AlGa2B3N3P3 (P31m)

AlGa2B3N3P3 was built from AlBNP (P3m1; itself made from BN by substitution) by replacing 66.7% of the Al by Ga in an ordered pattern.

We optimised the atoms and lattice with plane-wave PBE in VASP, keeping the symmetry. We then ran the hybrid HSE06@PBE (GPAW) and r2SCAN (GPAW) on the result. For comparison we relaxed it with the machine-learned potential MACE-MPA-0.

Computing times, on virtual CPUs of a shared server
Method | k-points | One run
PBE (VASP) | 5×5×5 | not given
r2SCAN (GPAW) | 5×5×5 | 12 min on 2 CPUs
HSE06@PBE (GPAW) | 3×3×3 | 2.7 min on 2 CPUs
MACE-MPA-0 | n/a | under 1 s on 1 CPU
One run is the wall time to compute the 12-atom cell from scratch, at fixed geometry with those k-points, plus any analysis of its bands, orbitals and charges, which differs between methods.

The formation energy's elemental references include orthorhombic P.

Trigonal, P31m (No. 157), with a = 5.535 Å, c = 5.377 Å
B 3c (0, 0.6678, 0.457)
N 3c (0, 0.6725, 0.161)
Ga 2b (1/3, 2/3, 0.029)
Al 1a (0, 0, 0.053)
P 2b (1/3, 2/3, 0.591), 1a (0, 0, 0.602)

Al has 3 N at 1.90 and 1 P at 2.42 Å; Ga has 3 N at 1.99 and 1 P at 2.36 Å; B has 1 N at 1.59 and 3 P at 1.98 to 2.00 Å.

Property | Method and value
Band gap (eV) | PBE gives 0.71, HSE06@PBE gives 1.54, r2SCAN gives 1.03
Formation energy (eV/atom) | PBE gives −0.520, MACE-MPA-0 gives −0.437
Volume per atom (Å³) | PBE gives 11.89, MACE-MPA-0 gives 12.07
Bulk modulus (GPa) | PBE gives 158, MACE-MPA-0 gives 111
Harmonic-mean electron mass (m_e) | PBE gives 0.262, r2SCAN gives 0.262
Harmonic-mean hole mass (m_e) | PBE gives 0.42, r2SCAN gives 0.39
Shear modulus (GPa) | PBE gives 117, MACE-MPA-0 gives 64

In PBE the gap is direct in this ordered cell; the valence edge is mainly P p and B p; the conduction edge is mainly N s and Ga s.

At 0 K, PBE finds no imaginary vibration at the zone centre.